Relaxed structures: V4Rh

Films of V4Rh with (001) faces were cut to different thicknesses. Each has the bulk's composition, and bare surfaces. Indices refer to the conventional cell of the ordered crystal (C2/m). On the cubic axes of the simpler crystal in which V and Rh aren't told apart, (001) is of the type {433}. The in-plane lattice was held at the bulk's, and all atoms relaxed.

The (001) surface of V4Rh (C2/m), 7.9 Å film, relaxed in r2SCAN:
15
Lattice="4.1591 0 0 -2.0795 6.0005 0 0 0 20.4354" pbc="T T F"
V 2.08 1.395 6.767
V 2.08 3.875 7.202
Rh 0 0.337 7.624
V 0 2.798 8.112
V 0 5.187 8.576
V 2.08 1.71 9.12
V 2.08 4.158 9.683
Rh 0 0.664 10.218
V 0 3.17 10.752
V 0 5.618 11.316
V 2.08 2.141 11.86
V 2.08 4.53 12.323
Rh 0 0.99 12.811
V 0 3.453 13.234
V 0 5.933 13.669

The (001) surface of V4Rh (C2/m), 7.9 Å film, relaxed in PBEsol:
15
Lattice="4.1415 0 0 -2.0707 5.975 0 0 0 20.4354" pbc="T T F"
V 2.071 1.406 6.791
V 2.071 3.845 7.24
Rh 0 0.344 7.64
V 0 2.794 8.145
V 0 5.171 8.604
V 2.071 1.707 9.139
V 2.071 4.136 9.694
Rh 0 0.661 10.218
V 0 3.161 10.741
V 0 5.59 11.296
V 2.071 2.125 11.832
V 2.071 4.502 12.29
Rh 0 0.978 12.795
V 0 3.452 13.196
V 0 5.891 13.644

The (001) surface of V4Rh (C2/m), 10.5 Å film, relaxed in r2SCAN:
20
Lattice="4.1591 0 0 -2.0795 6.0005 0 0 0 23.0546" pbc="T T F"
V 2.08 1.393 6.742
V 2.08 3.839 7.175
Rh 0 0.321 7.607
V 0 2.782 8.107
V 0 5.18 8.549
V 2.08 1.697 9.108
V 2.08 4.158 9.678
Rh 0 0.626 10.234
V 0 3.211 10.728
V 0 5.604 11.326
V 2.08 2.056 11.729
V 2.08 4.449 12.327
Rh 0 1.034 12.821
V 0 3.502 13.376
V 0 5.963 13.947
V 2.08 2.48 14.506
V 2.08 4.878 14.947
Rh 0 1.338 15.447
V 0 3.821 15.879
V 2.08 0.266 16.313

The (001) surface of V4Rh (C2/m), 10.5 Å film, relaxed in PBEsol:
20
Lattice="4.1415 0 0 -2.0707 5.975 0 0 0 23.0546" pbc="T T F"
V 2.071 1.406 6.783
V 2.071 3.817 7.23
Rh 0 0.334 7.638
V 0 2.788 8.154
V 0 5.168 8.6
V 2.071 1.699 9.136
V 2.071 4.139 9.701
Rh 0 0.626 10.246
V 0 3.196 10.734
V 0 5.581 11.331
V 2.071 2.046 11.723
V 2.071 4.431 12.321
Rh 0 1.027 12.809
V 0 3.488 13.353
V 0 5.928 13.919
V 2.071 2.459 14.455
V 2.071 4.84 14.901
Rh 0 1.319 15.416
V 0 3.811 15.824
V 2.071 0.247 16.272

The (001) surface of V4Rh (C2/m), 13.1 Å film, relaxed in r2SCAN:
25
Lattice="4.1591 0 0 -2.0795 6.0005 0 0 0 25.6738" pbc="T T F"
V 2.08 1.379 6.729
V 2.08 3.836 7.159
Rh 0 0.311 7.594
V 0 2.775 8.09
V 0 5.173 8.529
V 2.08 1.693 9.091
V 2.08 4.148 9.657
Rh 0 0.631 10.218
V 0 3.193 10.711
V 0 5.587 11.29
V 2.08 2.048 11.732
V 2.08 4.469 12.328
Rh 0 0.996 12.837
V 0 3.523 13.346
V 0 5.944 13.942
V 2.08 2.405 14.383
V 2.08 4.799 14.963
Rh 0 1.36 15.456
V 0 3.844 16.017
V 2.08 0.298 16.583
V 2.08 2.819 17.145
V 2.08 5.217 17.584
Rh 0 1.68 18.08
V 0 4.156 18.515
V 2.08 0.612 18.945

The (001) surface of V4Rh (C2/m), 13.1 Å film, relaxed in PBEsol:
25
Lattice="4.1415 0 0 -2.0707 5.975 0 0 0 25.6738" pbc="T T F"
V 2.071 1.39 6.783
V 2.071 3.814 7.231
Rh 0 0.326 7.636
V 0 2.781 8.151
V 0 5.162 8.591
V 2.071 1.696 9.134
V 2.071 4.132 9.698
Rh 0 0.633 10.241
V 0 3.183 10.735
V 0 5.568 11.312
V 2.071 2.042 11.738
V 2.071 4.453 12.335
Rh 0 0.991 12.837
V 0 3.505 13.338
V 0 5.916 13.936
V 2.071 2.39 14.361
V 2.071 4.775 14.939
Rh 0 1.349 15.432
V 0 3.826 15.976
V 2.071 0.286 16.54
V 2.071 2.796 17.083
V 2.071 5.177 17.522
Rh 0 1.657 18.038
V 0 4.144 18.443
V 2.071 0.593 18.891

The (001) surface of V4Rh (C2/m), 15.7 Å film, relaxed in r2SCAN:
30
Lattice="4.1591 0 0 -2.0795 6.0005 0 0 0 28.293" pbc="T T F"
V 2.08 1.381 6.716
V 2.08 3.826 7.146
Rh 0 0.306 7.584
V 0 2.767 8.078
V 0 5.164 8.516
V 2.08 1.686 9.081
V 2.08 4.148 9.643
Rh 0 0.63 10.205
V 0 3.192 10.702
V 0 5.583 11.275
V 2.08 2.046 11.712
V 2.08 4.456 12.306
Rh 0 0.991 12.823
V 0 3.511 13.334
V 0 5.933 13.922
V 2.08 2.391 14.372
V 2.08 4.813 14.959
Rh 0 1.332 15.47
V 0 3.867 15.987
V 2.08 0.277 16.581
V 2.08 2.741 17.018
V 2.08 5.132 17.591
Rh 0 1.693 18.088
V 0 4.176 18.65
V 2.08 0.637 19.212
V 2.08 3.159 19.777
V 2.08 5.556 20.215
Rh 0 2.017 20.709
V 0 4.498 21.147
V 2.08 0.942 21.577

The (001) surface of V4Rh (C2/m), 15.7 Å film, relaxed in PBEsol:
30
Lattice="4.1415 0 0 -2.0707 5.975 0 0 0 28.293" pbc="T T F"
V 2.071 1.398 6.784
V 2.071 3.808 7.232
Rh 0 0.323 7.641
V 0 2.777 8.155
V 0 5.155 8.597
V 2.071 1.691 9.138
V 2.071 4.134 9.699
Rh 0 0.634 10.244
V 0 3.185 10.741
V 0 5.566 11.315
V 2.071 2.04 11.732
V 2.071 4.441 12.331
Rh 0 0.987 12.836
V 0 3.495 13.344
V 0 5.908 13.934
V 2.071 2.38 14.359
V 2.071 4.793 14.949
Rh 0 1.326 15.457
V 0 3.847 15.962
V 2.071 0.273 16.561
V 2.071 2.722 16.978
V 2.071 5.103 17.552
Rh 0 1.679 18.049
V 0 4.154 18.594
V 2.071 0.622 19.155
V 2.071 3.133 19.696
V 2.071 5.511 20.138
Rh 0 1.99 20.652
V 0 4.48 21.062
V 2.071 0.915 21.509
